Relaxed structures: PbSi2Ge3

Biaxial strain was applied to PbSi2Ge3 in the (100) plane. Positive strain is tensile. The atoms and the rest of the lattice relaxed, so that the only stress is the imposed one.

PbSi2Ge3 (Cm), +0.75% biaxial strain in the (100) plane, relaxed in PBEsol:
{"group": "Cm", "cell": {"a": 17.848, "b": 4.084, "c": 8.287, "beta": 103.76}, "sites": [["Ge", "2a", 0.0735, 0.5, 0.5599], ["Ge", "2a", 0.0953, 0.5, 0.0236], ["Ge", "2a", 0.2527, 0, 0.8691], ["Ge", "2a", 0.2622, 0, 0.3815], ["Ge", "2a", 0.4077, 0.5, 0.6911], ["Ge", "2a", 0.4129, 0.5, 0.2234], ["Pb", "2a", 0.165, 0.5, 0.3421], ["Pb", "2a", 0.4987, 0.5, 0.9952], ["Si", "2a", 0.1717, 0.5, 0.8252], ["Si", "2a", 0.3331, 0, 0.6642], ["Si", "2a", 0.3334, 0, 0.1666], ["Si", "2a", 0.4937, 0.5, 0.508]]}

PbSi2Ge3 (Cm), +1.5% biaxial strain in the (100) plane, relaxed in PBEsol:
{"group": "Cm", "cell": {"a": 17.738, "b": 4.115, "c": 8.348, "beta": 103.93}, "sites": [["Ge", "2a", 0.0736, 0.5, 0.5598], ["Ge", "2a", 0.0952, 0.5, 0.0237], ["Ge", "2a", 0.2528, 0, 0.8694], ["Ge", "2a", 0.2622, 0, 0.3815], ["Ge", "2a", 0.4076, 0.5, 0.6907], ["Ge", "2a", 0.413, 0.5, 0.2236], ["Pb", "2a", 0.165, 0.5, 0.3416], ["Pb", "2a", 0.4985, 0.5, 0.995], ["Si", "2a", 0.1717, 0.5, 0.8258], ["Si", "2a", 0.3331, 0, 0.664], ["Si", "2a", 0.3335, 0, 0.167], ["Si", "2a", 0.4938, 0.5, 0.508]]}

PbSi2Ge3 (Cm), +2.25% biaxial strain in the (100) plane, relaxed in PBEsol:
{"group": "Cm", "cell": {"a": 17.628, "b": 4.145, "c": 8.41, "beta": 104.13}, "sites": [["Ge", "2a", 0.0738, 0.5, 0.5597], ["Ge", "2a", 0.095, 0.5, 0.0236], ["Ge", "2a", 0.2529, 0, 0.8697], ["Ge", "2a", 0.2622, 0, 0.3814], ["Ge", "2a", 0.4074, 0.5, 0.6904], ["Ge", "2a", 0.4131, 0.5, 0.2238], ["Pb", "2a", 0.165, 0.5, 0.3412], ["Pb", "2a", 0.4984, 0.5, 0.9948], ["Si", "2a", 0.1718, 0.5, 0.8262], ["Si", "2a", 0.333, 0, 0.6637], ["Si", "2a", 0.3336, 0, 0.1674], ["Si", "2a", 0.4938, 0.5, 0.508]]}

PbSi2Ge3 (Cm), +2.25% biaxial strain in the (100) plane, other dimensions held, relaxed in PBEsol:
{"group": "Cm", "cell": {"a": 17.981, "b": 4.145, "c": 8.41, "beta": 103.88}, "sites": [["Ge", "2a", 0.0738, 0.5, 0.5593], ["Ge", "2a", 0.0949, 0.5, 0.0234], ["Ge", "2a", 0.2526, 0, 0.8694], ["Ge", "2a", 0.2622, 0, 0.3818], ["Ge", "2a", 0.4078, 0.5, 0.6907], ["Ge", "2a", 0.4131, 0.5, 0.2238], ["Pb", "2a", 0.1653, 0.5, 0.341], ["Pb", "2a", 0.4986, 0.5, 0.9949], ["Si", "2a", 0.1714, 0.5, 0.8259], ["Si", "2a", 0.3331, 0, 0.6639], ["Si", "2a", 0.3336, 0, 0.1678], ["Si", "2a", 0.4938, 0.5, 0.5082]]}
